Computed properties of Ga5N3Sb2 (R3m)

This crystal was modelled from In5N3P2 (R3m; itself made from InN by substitution) by replacing In by Ga, then replacing P by Sb.

How was it computed?
Our DFT code relaxed the cell in r2SCAN, with our DFT code's soft PAW datasets, plane waves to 500 eV, Gaussian smearing of 0.1 eV. A copy was also relaxed with PBEsol (our DFT code).

Computing times, on virtual CPUs of a shared AMD EPYC server
Method | k-points | One run
r2SCAN (our DFT code) | 11×11×11 | 3.1 min on 2 CPUs
PBEsol (our DFT code) | 11×11×11 | 2.8 min on 1 CPU
HLE17 (VASP) | 11×11×11 | not given
r2SCAN+SOC (our DFT code) | 11×11×11 | 3.4 min on 4 CPUs
HSE06 (our DFT code) | 10×10×10 | 81 s on 16 CPUs
HISS (our DFT code) | 10×10×10 | 90 s on 16 CPUs
One run is the wall time to compute the 10-atom cell from scratch, at fixed geometry with those k-points, plus any analysis of its bands, orbitals and charges, which differs between methods.

An atom moved by 1.3 Å as the cell relaxed, so its bonds may not be those that it was built with. The cell's proportions changed by 44% as it relaxed. A machine-learned potential finds that this structure, once disturbed, distorts and gains at least 30 meV per atom. The density of states is a broadened average over interpolated bands, and can be 20% or more from the value at the Fermi level itself.

Where are the atoms?
The crystal is trigonal (R3m). Its primitive cell in fractional coordinates:
a, b, c = 3.166, 3.166, 19.7 Å; α, β, γ = 94.61°, 94.61°, 60°
N 0.9733 0.9733 0.9199
N 0.7282 0.7282 0.1847
N 0.3508 0.3508 0.0524
Sb 0.5825 0.5825 0.7474
Sb 0.1431 0.1431 0.4294
Ga 0.0063 0.0063 0.019
Ga 0.6284 0.6284 0.8851
Ga 0.1914 0.1914 0.5743
Ga 0.762 0.762 0.2861
Ga 0.3839 0.3839 0.1518

What is known of its stability?
At 0 K, r2SCAN finds it unstable, with imaginary vibration at the zone centre (down to 29i cm⁻¹).

What does the calculation predict?
Property | Method and value
Formation energy (eV/atom) | r2SCAN gives −0.196, PBEsol gives −0.203
Volume per atom (Å³) | r2SCAN gives 17.03, PBEsol gives 16.40
Density of states at E_F (states/eV per atom) | r2SCAN gives 0.21, PBEsol gives 0.27
Highest phonon at Γ (cm⁻¹) | r2SCAN gives 706

It has no band gap in r2SCAN, and the states at the Fermi level are mainly Sb p and Ga p. It has none in HSE06 or HISS either.